Computed properties of NbTi2Sn2S10 (C2/m)

The starting structure is that of SnS2 (P-3m1), with 1/5 of the Sn replaced by Nb and 2/5 of the Sn replaced by Ti in one ordered arrangement.

Structure relaxed by r2SCAN+D3(BJ) in our DFT code. Also run on that structure: the hybrid HSE06+D3(BJ) (our DFT code). Relaxed separately: rVV10 (our DFT code).

Computing times, on virtual CPUs of a shared AMD EPYC server
Method | k-points | One run
r2SCAN+D3(BJ) (our DFT code) | 9×9×2 | 1.8 min on 1 CPU
r2SCAN+D3(BJ) (VASP) | 9×9×2 | not given
rVV10 (our DFT code) | 9×9×2 | 64 s on 1 CPU
MVS (VASP) | 9×9×2 | not given
r2SCAN+SOC (our DFT code) | 9×9×2 | 86 s on 4 CPUs
HSE06+D3(BJ) (our DFT code) | 9×9×2 | 80 s on 8 CPUs
PBEsol+DMFT (w2dynamics) | 10×10×2 | not given
One run is the wall time to compute the 15-atom cell from scratch, at fixed geometry with those k-points, plus any analysis of its bands, orbitals and charges, which differs between methods. DMFT's k-points and times are for primitive cells, which can have fewer atoms, and one run covers its bands and all the iterations of its loop.

The formation energy's elemental references include the S8 molecule. HSE06+D3(BJ) tends to make a metal's bands too wide and its moments too large, so a GGA is often nearer to measurement. The density of states is a broadened average over interpolated bands, and can be 20% or more from the value at the Fermi level itself.

data_NbTi2Sn2S10
_symmetry_space_group_name_H-M 'C2/m'
_symmetry_Int_Tables_number 12
_cell_length_a 13.122
_cell_length_b 3.501
_cell_length_c 13.795
_cell_angle_alpha 90
_cell_angle_beta 93.49
_cell_angle_gamma 90
loop_
_atom_site_label
_atom_site_fract_x
_atom_site_fract_y
_atom_site_fract_z
S1 0.3284 0 0.5816
S2 0.5295 0 0.1783
S3 0.258 0 0.2295
S4 0.867 0 0.0141
S5 0.0727 0 0.6088
Ti1 0.3027 0 0.4119
Nb1 0 0.5 0
Sn1 0.1095 0 0.7953

Property | Method and value
Formation energy (eV/atom) | r2SCAN+D3(BJ) gives −1.074, rVV10 gives −0.964
Volume per atom (Å³) | r2SCAN+D3(BJ) gives 21.09, rVV10 gives 21.70
Bulk modulus (GPa) | rVV10 gives 38
Density of states within 0.4 eV of E_F (states/eV per atom) | r2SCAN+D3(BJ) gives 0.22, HSE06+D3(BJ) gives 0.13, rVV10 gives 0.27
Shear modulus (GPa) | rVV10 gives 23
Highest phonon at Γ (cm⁻¹) | rVV10 gives 356

It has no band gap in r2SCAN+D3(BJ), and the states at the Fermi level are mainly Nb d and Ti d. It has none in HSE06+D3(BJ) either. Dynamical mean-field theory (PBEsol+DMFT in w2dynamics; U = 3 eV and J = 0.48 eV on Nb d; a static U of 3 eV on S p) describes the paramagnet at 600 K. Such results depend on U and J, and some true Mott insulators stay metals. The paramagnet is a Fermi liquid. It has a mass enhancement of 1.1 and no large unscreened d moment.

At 0 K, rVV10 finds it unstable, with imaginary vibration at the zone centre (down to 83i cm⁻¹).